Relaxed structures: WMo

In WMo, every W atom was replaced by Ti or Nb. Each began in the structure of WMo, and the atoms and the lattice relaxed within its symmetry.

WMo (Imma), relaxed in PBE (VASP):
{"group": "Imma", "cell": {"a": 3.172, "b": 4.49, "c": 8.98}, "sites": [["Mo", "4e", 0, 0.25, 0.6249], ["W", "4e", 0, 0.25, 0.1249]]}

TiMo (Imma), relaxed in PBE (VASP):
{"group": "Imma", "cell": {"a": 3.174, "b": 4.474, "c": 9.061}, "sites": [["Mo", "4e", 0, 0.25, 0.3647], ["Ti", "4e", 0, 0.25, 0.8843]]}

NbMo (Imma), held on the lattice of WMo, relaxed in PBE (VASP):
{"group": "Imma", "cell": {"a": 3.172, "b": 4.49, "c": 8.98}, "sites": [["Mo", "4e", 0, 0.25, 0.6286], ["Nb", "4e", 0, 0.25, 0.1213]]}
